Relaxed structures: SnSSe

A second layer was laid on a sheet of SnSSe, in different stackings. The atoms and the in-plane lattice relaxed, and the threefold axis kept the layers from sliding.

A sheet of SnSSe, relaxed in r2SCAN+D3(BJ) (VASP):
3
Lattice="3.7393 0 0 -1.8696 3.2383 0 0 0 16.0842" pbc="T T F"
Se 0 2.159 6.52
Sn 1.87 1.079 8.118
S 0 0 9.562

A sheet of SnSSe, relaxed in rev-vdW-DF2 (Quantum ESPRESSO):
3
Lattice="3.7555 0 0 -1.8777 3.2523 0 0 0 16.0842" pbc="T T F"
Se 0 2.168 6.506
Sn 1.878 1.084 8.115
S 0 0 9.579

A sheet of SnSSe, relaxed in PBEsol+D3 (GPAW):
3
Lattice="3.7043 0 0 -1.8522 3.2081 0 0 0 16.0842" pbc="T T F"
Se 0 2.139 6.506
Sn 1.852 1.069 8.117
S 0 0 9.576

A sheet of SnSSe, two layers, parallel, Se over S, relaxed in r2SCAN+D3(BJ) (VASP):
6
Lattice="3.7354 0 0 -1.8677 3.235 0 0 0 22.8763" pbc="T T F"
Se 0 2.157 6.501
Sn 1.868 1.078 8.1
S 0 0 9.545
Se 0 0 13.332
Sn 0 2.157 14.932
S 1.868 1.078 16.377

A sheet of SnSSe, two layers, parallel, Se over S, relaxed in rev-vdW-DF2 (Quantum ESPRESSO):
6
Lattice="3.7536 0 0 -1.8768 3.2507 0 0 0 22.8763" pbc="T T F"
Se 0 2.167 6.493
Sn 1.877 1.084 8.103
S 0 0 9.571
Se 0 0 13.31
Sn 0 2.167 14.922
S 1.877 1.084 16.388

A sheet of SnSSe, two layers, parallel, Se over S, relaxed in PBEsol+D3 (GPAW):
6
Lattice="3.7009 0 0 -1.8505 3.2051 0 0 0 22.8763" pbc="T T F"
Se 0 2.137 6.541
Sn 1.85 1.068 8.154
S 0 0 9.613
Se 0 0 13.264
Sn 0 2.137 14.877
S 1.85 1.068 16.337

A sheet of SnSSe, two layers, parallel, Se over Sn, relaxed in r2SCAN+D3(BJ) (VASP):
6
Lattice="3.7405 0 0 -1.8702 3.2394 0 0 0 22.1763" pbc="T T F"
Se 0 2.16 6.467
Sn 1.87 1.08 8.064
S 0 0 9.505
Se 1.87 1.08 12.672
Sn 0 0 14.268
S 0 2.16 15.71

A sheet of SnSSe, two layers, parallel, Se over Sn, relaxed in rev-vdW-DF2 (Quantum ESPRESSO):
6
Lattice="3.7597 0 0 -1.8799 3.256 0 0 0 22.1763" pbc="T T F"
Se 0 2.171 6.457
Sn 1.88 1.085 8.064
S 0 0 9.528
Se 1.88 1.085 12.653
Sn 0 0 14.261
S 0 2.171 15.722

A sheet of SnSSe, two layers, parallel, Se over Sn, relaxed in PBEsol+D3 (GPAW):
6
Lattice="3.7084 0 0 -1.8542 3.2116 0 0 0 22.1763" pbc="T T F"
Se 0 2.141 6.553
Sn 1.854 1.071 8.161
S 0 0 9.616
Se 1.854 1.071 12.563
Sn 0 0 14.17
S 0 2.141 15.625

A sheet of SnSSe, two layers, turned 180°, Se over S, relaxed in r2SCAN+D3(BJ) (VASP):
6
Lattice="3.7356 0 0 -1.8678 3.2351 0 0 0 22.8763" pbc="T T F"
Se 0 2.157 6.487
Sn 1.868 1.078 8.086
S 0 0 9.531
Se 0 0 13.346
Sn 1.868 1.078 14.945
S 0 2.157 16.391

A sheet of SnSSe, two layers, turned 180°, Se over S, relaxed in rev-vdW-DF2 (Quantum ESPRESSO):
6
Lattice="3.7538 0 0 -1.8769 3.2509 0 0 0 22.8763" pbc="T T F"
Se 0 2.167 6.475
Sn 1.877 1.084 8.085
S 0 0 9.551
Se 0 0 13.329
Sn 1.877 1.084 14.941
S 0 2.167 16.406

A sheet of SnSSe, two layers, turned 180°, Se over S, relaxed in PBEsol+D3 (GPAW):
6
Lattice="3.7012 0 0 -1.8506 3.2053 0 0 0 22.8763" pbc="T T F"
Se 0 2.137 6.522
Sn 1.851 1.068 8.134
S 0 0 9.592
Se 0 0 13.285
Sn 1.851 1.068 14.897
S 0 2.137 16.357

A sheet of SnSSe, two layers, turned 180°, Se over Se, relaxed in r2SCAN+D3(BJ) (VASP):
6
Lattice="3.741 0 0 -1.8705 3.2398 0 0 0 22.1763" pbc="T T F"
Se 0 2.16 6.522
Sn 1.87 1.08 8.118
S 0 0 9.562
Se 0 2.16 12.617
Sn 0 0 14.213
S 1.87 1.08 15.655

A sheet of SnSSe, two layers, turned 180°, Se over Se, relaxed in rev-vdW-DF2 (Quantum ESPRESSO):
6
Lattice="3.763 0 0 -1.8815 3.2588 0 0 0 22.1763" pbc="T T F"
Se 0 2.173 6.554
Sn 1.881 1.086 8.161
S 0 0 9.628
Se 0 2.173 12.555
Sn 0 0 14.164
S 1.881 1.086 15.625

A sheet of SnSSe, two layers, turned 180°, Se over Se, relaxed in PBEsol+D3 (GPAW):
6
Lattice="3.7122 0 0 -1.8561 3.2148 0 0 0 22.1763" pbc="T T F"
Se 0 2.143 6.671
Sn 1.856 1.072 8.279
S 0 0 9.738
Se 0 2.143 12.441
Sn 0 0 14.052
S 1.856 1.072 15.505
